Relaxed structures: Fe4Co3Ni

Biaxial strain was applied to Fe4Co3Ni in the (001) plane. Positive strain is tensile. Indices refer to the conventional cell of the ordered crystal (Cmmm). On the cubic axes of the simpler crystal in which Co and Ni aren't told apart, (001) is of the type {110}. The atoms and the rest of the lattice relaxed, so that the only stress is the imposed one.

Fe4Co3Ni (Cmmm), spin-polarized, relaxed in PBEsol (GPAW) (doubtful):
{"group": "Cmmm", "cell": {"a": 5.81, "b": 7.812, "c": 3.906}, "sites": [["Co", "2c", 0, 0.5, 0.5], ["Co", "4i", 0, 0.2445, 0], ["Fe", "4f", 0.25, 0.25, 0.5], ["Fe", "4g", 0.2442, 0.5, 0], ["Ni", "2d", 0, 0, 0.5]]}

Fe4Co3Ni (Cmmm), spin-polarized, relaxed in LDA (SIESTA):
{"group": "Cmmm", "cell": {"a": 5.956, "b": 7.546, "c": 3.77}, "sites": [["Co", "2c", 0, 0.5, 0.5], ["Co", "4i", 0, 0.2412, 0], ["Fe", "4f", 0.25, 0.25, 0.5], ["Fe", "4g", 0.2414, 0.5, 0], ["Ni", "2d", 0, 0, 0.5]]}

Fe4Co3Ni (Cmmm), -0.5% biaxial strain in the (001) plane, spin-polarized, relaxed in PBEsol (GPAW) (doubtful):
{"group": "Cmmm", "cell": {"a": 5.77, "b": 7.779, "c": 3.925}, "sites": [["Co", "2c", 0, 0.5, 0.5], ["Co", "4i", 0, 0.2448, 0], ["Fe", "4f", 0.25, 0.25, 0.5], ["Fe", "4g", 0.2444, 0.5, 0], ["Ni", "2d", 0, 0, 0.5]]}

Fe4Co3Ni (Cmmm), -0.5% biaxial strain in the (001) plane, spin-polarized, relaxed in LDA (SIESTA):
{"group": "Cmmm", "cell": {"a": 5.929, "b": 7.507, "c": 3.787}, "sites": [["Co", "2c", 0, 0.5, 0.5], ["Co", "4i", 0, 0.2414, 0], ["Fe", "4f", 0.25, 0.25, 0.5], ["Fe", "4g", 0.2414, 0.5, 0], ["Ni", "2d", 0, 0, 0.5]]}

Fe4Co3Ni (Cmmm), -1% biaxial strain in the (001) plane, spin-polarized, relaxed in PBEsol (GPAW) (doubtful):
{"group": "Cmmm", "cell": {"a": 5.741, "b": 7.74, "c": 3.942}, "sites": [["Co", "2c", 0, 0.5, 0.5], ["Co", "4i", 0, 0.245, 0], ["Fe", "4f", 0.25, 0.25, 0.5], ["Fe", "4g", 0.2445, 0.5, 0], ["Ni", "2d", 0, 0, 0.5]]}

Fe4Co3Ni (Cmmm), -1% biaxial strain in the (001) plane, spin-polarized, relaxed in LDA (SIESTA):
{"group": "Cmmm", "cell": {"a": 5.899, "b": 7.469, "c": 3.807}, "sites": [["Co", "2c", 0, 0.5, 0.5], ["Co", "4i", 0, 0.2415, 0], ["Fe", "4f", 0.25, 0.25, 0.5], ["Fe", "4g", 0.2413, 0.5, 0], ["Ni", "2d", 0, 0, 0.5]]}

Fe4Co3Ni (Cmmm), -1.5% biaxial strain in the (001) plane, spin-polarized, relaxed in PBEsol (GPAW) (doubtful):
{"group": "Cmmm", "cell": {"a": 5.712, "b": 7.701, "c": 3.959}, "sites": [["Co", "2c", 0, 0.5, 0.5], ["Co", "4i", 0, 0.2453, 0], ["Fe", "4f", 0.25, 0.25, 0.5], ["Fe", "4g", 0.2447, 0.5, 0], ["Ni", "2d", 0, 0, 0.5]]}

Fe4Co3Ni (Cmmm), -1.5% biaxial strain in the (001) plane, spin-polarized, relaxed in LDA (SIESTA):
{"group": "Cmmm", "cell": {"a": 5.869, "b": 7.431, "c": 3.827}, "sites": [["Co", "2c", 0, 0.5, 0.5], ["Co", "4i", 0, 0.2416, 0], ["Fe", "4f", 0.25, 0.25, 0.5], ["Fe", "4g", 0.2413, 0.5, 0], ["Ni", "2d", 0, 0, 0.5]]}

Fe4Co3Ni (Cmmm), -1.5% biaxial strain in the (001) plane, other dimensions held, spin-polarized, relaxed in PBEsol (GPAW) (doubtful):
{"group": "Cmmm", "cell": {"a": 5.712, "b": 7.701, "c": 3.908}, "sites": [["Co", "2c", 0, 0.5, 0.5], ["Co", "4i", 0, 0.2448, 0], ["Fe", "4f", 0.25, 0.25, 0.5], ["Fe", "4g", 0.2444, 0.5, 0], ["Ni", "2d", 0, 0, 0.5]]}

Fe4Co3Ni (Cmmm), -1.5% biaxial strain in the (001) plane, other dimensions held, spin-polarized, relaxed in LDA (SIESTA):
{"group": "Cmmm", "cell": {"a": 5.869, "b": 7.431, "c": 3.769}, "sites": [["Co", "2c", 0, 0.5, 0.5], ["Co", "4i", 0, 0.2413, 0], ["Fe", "4f", 0.25, 0.25, 0.5], ["Fe", "4g", 0.2412, 0.5, 0], ["Ni", "2d", 0, 0, 0.5]]}
